Relaxed structures: LaRhNiAl2

Films of LaRhNiAl2 with (100) faces were cut to different thicknesses. Each has the bulk's composition, and bare surfaces. Indices refer to the conventional cell of the ordered crystal (P4/nmm). The in-plane lattice was held at the bulk's, and all atoms relaxed.

LaRhNiAl2 (P4/nmm), relaxed in PBEsol:
{"group": "P4/nmm", "origin": 2, "cell": {"a": 4.259, "c": 9.781}, "sites": [["Al", "2b", 0.25, 0.75, 0.5], ["Al", "2c", 0.25, 0.25, 0.1262], ["La", "2c", 0.25, 0.25, 0.7561], ["Ni", "2c", 0.25, 0.25, 0.3741], ["Rh", "2a", 0.25, 0.75, 0]]}

LaRhNiAl2 (P4/nmm), relaxed in r2SCAN+rVV10:
{"group": "P4/nmm", "origin": 2, "cell": {"a": 4.283, "c": 9.808}, "sites": [["Al", "2b", 0.25, 0.75, 0.5], ["Al", "2c", 0.25, 0.25, 0.1243], ["La", "2c", 0.25, 0.25, 0.7552], ["Ni", "2c", 0.25, 0.25, 0.3738], ["Rh", "2a", 0.25, 0.75, 0]]}

The (100) surface of LaRhNiAl2 (P4/nmm), 4.3 Å film, relaxed in r2SCAN:
10
Lattice="4.2974 0 0 0 9.8332 0 0 0 15.1274" pbc="T T F"
La 4.296 8.63 5.801
Rh 2.147 0.582 6.757
Al 2.147 3.398 6.836
Al 4.296 1.825 6.868
Ni 4.296 4.139 7.553
Ni 2.147 5.695 7.575
Al 4.296 6.435 8.291
Al 2.147 8.008 8.259
Rh 4.296 9.251 8.371
La 2.147 1.203 9.326

The (100) surface of LaRhNiAl2 (P4/nmm), 4.3 Å film, relaxed in PBEsol:
10
Lattice="4.2591 0 0 0 9.7813 0 0 0 15.1274" pbc="T T F"
La 4.258 8.463 5.888
Rh 2.128 0.524 6.735
Al 4.258 1.785 6.816
Al 2.128 3.416 6.771
Ni 4.258 4.091 7.554
Ni 2.128 5.691 7.573
Al 2.128 7.997 8.311
Al 4.258 6.365 8.357
Rh 4.258 9.257 8.392
La 2.128 1.318 9.239

The (100) surface of LaRhNiAl2 (P4/nmm), 4.3 Å film, relaxed in r2SCAN+rVV10:
10
Lattice="4.2824 0 0 0 9.8097 0 0 0 15.1274" pbc="T T F"
La 4.281 8.544 5.839
Rh 2.14 0.562 6.747
Al 4.281 1.81 6.832
Al 2.14 3.408 6.794
Ni 4.281 4.117 7.547
Ni 2.14 5.692 7.58
Al 4.281 6.401 8.333
Al 2.14 7.999 8.296
Rh 4.281 9.248 8.381
La 2.14 1.265 9.288

The (100) surface of LaRhNiAl2 (P4/nmm), 6.4 Å film, relaxed in r2SCAN:
15
Lattice="4.2974 0 0 0 9.8332 0 0 0 17.2548" pbc="T T F"
Al 4.295 1.204 6.31
La 4.295 7.585 6.527
Rh 2.147 9.83 6.567
Ni 4.295 3.624 6.652
Al 2.147 4.826 6.732
La 2.147 2.294 8.627
Al 4.295 4.975 8.627
Ni 2.147 6.262 8.627
Al 2.147 8.616 8.627
Rh 4.295 9.813 8.627
Al 2.147 4.826 10.523
Ni 4.295 3.624 10.602
La 4.295 7.585 10.728
Rh 2.147 9.83 10.688
Al 4.295 1.204 10.944

The (100) surface of LaRhNiAl2 (P4/nmm), 6.4 Å film, relaxed in PBEsol:
15
Lattice="4.2591 0 0 0 9.7813 0 0 0 17.2548" pbc="T T F"
Al 4.257 1.206 6.312
La 4.257 7.575 6.538
Rh 2.127 9.754 6.575
Ni 4.257 3.598 6.68
Al 2.127 4.792 6.714
La 2.127 2.285 8.627
Al 4.257 4.972 8.627
Ni 2.127 6.218 8.627
Al 2.127 8.551 8.627
Rh 4.257 9.767 8.627
Al 2.127 4.792 10.54
Ni 4.257 3.598 10.575
La 4.257 7.575 10.717
Rh 2.127 9.754 10.68
Al 4.257 1.206 10.942

The (100) surface of LaRhNiAl2 (P4/nmm), 6.4 Å film, relaxed in r2SCAN+rVV10:
15
Lattice="4.2824 0 0 0 9.8097 0 0 0 17.2548" pbc="T T F"
Al 4.28 1.202 6.303
La 4.28 7.574 6.52
Rh 2.139 9.802 6.571
Ni 4.28 3.614 6.655
Al 2.139 4.815 6.726
La 2.139 2.286 8.627
Al 4.28 4.964 8.627
Ni 2.139 6.244 8.627
Al 2.139 8.591 8.627
Rh 4.28 9.793 8.627
Al 2.139 4.815 10.529
Ni 4.28 3.614 10.6
La 4.28 7.574 10.735
Rh 2.139 9.802 10.684
Al 4.28 1.202 10.952

The (100) surface of LaRhNiAl2 (P4/nmm), 8.5 Å film, relaxed in r2SCAN:
20
Lattice="4.2974 0 0 0 9.8332 0 0 0 19.3822" pbc="T T F"
Al 4.295 1.179 6.304
La 4.295 7.527 6.57
Rh 2.146 9.799 6.561
Ni 4.295 3.609 6.713
Al 2.146 4.787 6.659
Ni 2.146 6.209 8.535
La 2.146 2.329 8.553
Rh 4.295 9.809 8.588
Al 4.295 4.922 8.744
Al 2.146 8.607 8.65
Al 2.146 4.911 10.638
Al 4.295 1.227 10.732
Rh 2.146 0.024 10.795
Ni 4.295 3.624 10.848
La 4.295 7.504 10.829
Al 4.295 5.046 12.723
Ni 2.146 6.224 12.669
Rh 4.295 0.034 12.821
La 2.146 2.306 12.812
Al 2.146 8.654 13.078

The (100) surface of LaRhNiAl2 (P4/nmm), 8.5 Å film, relaxed in PBEsol:
20
Lattice="4.2591 0 0 0 9.7813 0 0 0 19.3822" pbc="T T F"
Al 4.256 1.151 6.304
Al 2.127 4.727 6.622
La 4.257 7.483 6.611
Rh 2.127 9.69 6.598
Ni 4.257 3.556 6.756
La 2.127 2.299 8.524
Ni 2.127 6.146 8.501
Rh 4.256 9.745 8.594
Al 2.127 8.513 8.695
Al 4.256 4.893 8.764
Al 2.127 4.888 10.618
Al 4.256 1.268 10.688
Rh 2.127 0.037 10.788
Ni 4.256 3.635 10.881
La 4.256 7.482 10.859
Ni 2.127 6.225 12.626
Rh 4.257 0.092 12.784
La 2.127 2.298 12.771
Al 4.256 5.054 12.76
Al 2.127 8.63 13.078

The (100) surface of LaRhNiAl2 (P4/nmm), 8.5 Å film, relaxed in r2SCAN+rVV10:
20
Lattice="4.2824 0 0 0 9.8097 0 0 0 19.3822" pbc="T T F"
Al 4.28 1.175 6.299
Al 2.139 4.772 6.648
La 4.28 7.506 6.57
Rh 2.139 9.766 6.569
Ni 4.28 3.596 6.721
Ni 2.139 6.189 8.531
La 2.139 2.321 8.551
Rh 4.28 9.788 8.59
Al 4.28 4.911 8.747
Al 2.139 8.577 8.657
Al 2.139 4.899 10.636
Al 4.28 1.233 10.725
Rh 2.139 0.022 10.792
La 4.28 7.489 10.831
Ni 4.28 3.621 10.851
Al 4.28 5.038 12.734
Ni 2.139 6.213 12.662
Rh 4.28 0.043 12.813
La 2.139 2.303 12.813
Al 2.139 8.635 13.084
